Crystal record: Gd3Cu6Ga2 (Im-3m)

The starting structure is that of Er3Ni6Ga2 (Im-3m), with Er replaced by Gd, and Ni replaced by Cu.

Method
VASP relaxed the atoms and the lattice in PBE+U, with PBE PAW potentials (Cu, Ga_d, Gd), a 520 eV cutoff, Gaussian smearing of 0.1 eV, U = 6 eV on Gd f and 4×4×4 k-points along the computed cell's own vectors. The spins are collinear and spin–orbit coupling is left out, so no moment has an orbital part. An atom's moment is the part within a sphere round it, so the atoms' moments needn't add up to the cell's. In a test, a search of spin orders like the one below ended with antiparallel spins for three in four known antiferromagnets, and with parallel ones for seven in eight ferromagnets.

Computing times, on virtual CPUs of a shared Intel Xeon server
Method | k-points | Work | Runs | Total CPU time
PBE+U (VASP) | 4×4×4 | 1 cell of 22 atoms, relaxed | 4 | 26 h
A total includes any relaxation, mostly from another method's geometry, and further runs for band edges, spin states, other properties or references, whose cells and meshes can differ.

The PBE+U formation energy is against the pure elements, each relaxed by the same method, and has no fitted corrections. In a test on known compounds, such values lay typically 0.05 eV per atom from measured enthalpies, and over 0.18 in one case of ten. It doesn't show whether the crystal is stable against other compounds.

Structure
The crystal is cubic, Im-3m (No. 229), with a = 9.218 Å. These and the sites are of the conventional cell, and the computed one has 22 atoms.

Element | Site | Position | Spin moment in PBE+U (μB)
Cu | 24h | 0, 0.3324, 0.3324 | 0.02
Ga | 8c | 1/4, 1/4, 1/4 | 0.00
Gd | 12e | 0, 0, 0.2807 | 6.96

Results
Property | Method and value
Net spin moment of the 22-atom cell | PBE+U gives 44.50 μB
Formation energy | PBE+U gives −0.307 eV/atom
Volume | PBE+U gives 17.80 Å³ per atom

In PBE+U the state given has parallel spins, and no gap or one of under 0.1 eV. Its spins started with sizes of 7 μB on Gd. The crystal was first relaxed from a start with parallel spins, and two other patterns of signs were then tried at that geometry. The first state is the one given. The nearest other had antiparallel spins that don't cancel, with a net moment of 29.84 μB for this cell, and lay within 1 meV per atom of Gd of it, above or below. So small a difference leaves the true order open. The relaxation kept the symmetry of the atoms and their starting spins. Any distortions of under 0.02 Å were then averaged out.